Monoclinic Li2Ag3In3 from first principles

The starting structure is that of LiAg3 (I4/mmm), with half of the Ag replaced by In in one ordered arrangement. Relaxed with PBE (GPAW) in place of PBE (VASP), this cell has proportions that differ by 3%, so its geometry is uncertain.

How was it computed?
Structure relaxed by PBE in the program VASP. Relaxed separately: the machine-learned potential PET-OMAD-S.

Computing times, on virtual CPUs of a shared server
Method | k-points | One run
PBE (VASP) | 10×10×5 | 3 min on 8 CPUs
PET-OMAD-S | n/a | under 1 s on 1 CPU
One run is the wall time to compute the 8-atom cell from scratch, at fixed geometry with those k-points, plus any analysis of its bands, orbitals and charges, which differs between methods.

The density of states is a broadened average over interpolated bands, and can be 20% or more from the value at the Fermi level itself. A review of the runs doubts the density of states, as the k-mesh, or the interpolation on it, may be too coarse.

Where are the atoms?
The crystal is monoclinic, Cm (No. 8), with a = 8.842 Å, b = 4.492 Å, c = 8.866 Å, β = 118.8°. Its sites are Li 2a (0.007, 0, 0.011), 2a (0.494, 0, 0.494); Ag 2a (0.246, 0, 0.750), 2a (0.128, 0, 0.376), 2a (0.754, 0, 0.247); In 2a (0.861, 0, 0.611), 2a (0.622, 0, 0.873), 2a (0.388, 0, 0.137).

What does the calculation predict?
Method | Formation energy (eV/atom) | Volume per atom (Å³) | Bulk modulus (GPa) | Density of states at E_F (states/eV per atom)
PBE | −0.188 | 19.30 | n/a | 0.30
PET-OMAD-S | −0.214 | 18.05 | 62 | n/a

It has no band gap in PBE.

What is known of its stability?
At 0 K, PET-OMAD-S finds no imaginary vibration in a supercell of 64 atoms.